Relaxed structures: SiGe

Biaxial strain was applied to SiGe in the (0001) plane. Positive strain is tensile. The atoms and the rest of the lattice relaxed, so that the only stress is the imposed one.

SiGe (P63mc), +1% biaxial strain in the (0001) plane, relaxed in PBEsol (Quantum ESPRESSO):
{"group": "P6_3mc", "cell": {"a": 3.938, "c": 6.419}, "sites": [["Ge", "2b", "1/3", "2/3", 0.9996], ["Si", "2b", "1/3", "2/3", 0.3754]]}

SiGe (P63mc), +2% biaxial strain in the (0001) plane, relaxed in PBEsol (Quantum ESPRESSO):
{"group": "P6_3mc", "cell": {"a": 3.977, "c": 6.402}, "sites": [["Ge", "2b", "1/3", "2/3", 0.9988], ["Si", "2b", "1/3", "2/3", 0.3762]]}

SiGe (P63mc), +3% biaxial strain in the (0001) plane, relaxed in PBEsol (Quantum ESPRESSO):
{"group": "P6_3mc", "cell": {"a": 4.016, "c": 6.382}, "sites": [["Ge", "2b", "1/3", "2/3", 0.998], ["Si", "2b", "1/3", "2/3", 0.377]]}

SiGe (P63mc), +3% biaxial strain in the (0001) plane, other dimensions held, relaxed in PBEsol (Quantum ESPRESSO):
{"group": "P6_3mc", "cell": {"a": 4.016, "c": 6.437}, "sites": [["Ge", "2b", "1/3", "2/3", 0.9986], ["Si", "2b", "1/3", "2/3", 0.3764]]}
